Relaxed structures: CdGeO2Cl2

In CdGeO2Cl2, every Cl atom was replaced by Br or I. Each began in the structure of CdGeO2Cl2, and the atoms and the lattice relaxed within its symmetry.

CdGeO2Br2 (Pmm2), held on the lattice of CdGeO2Cl2, relaxed in PBE+D3(BJ) (Quantum ESPRESSO):
{"group": "Pmm2", "cell": {"a": 3.31, "b": 3.675, "c": 8.631}, "sites": [["Br", "1a", 0, 0, 0.6632], ["Br", "1d", 0.5, 0.5, 0.3789], ["Cd", "1b", 0, 0.5, 0.1484], ["Ge", "1c", 0.5, 0, 0.8815], ["O", "1a", 0, 0, 0.0099], ["O", "1d", 0.5, 0.5, 0.9181]]}
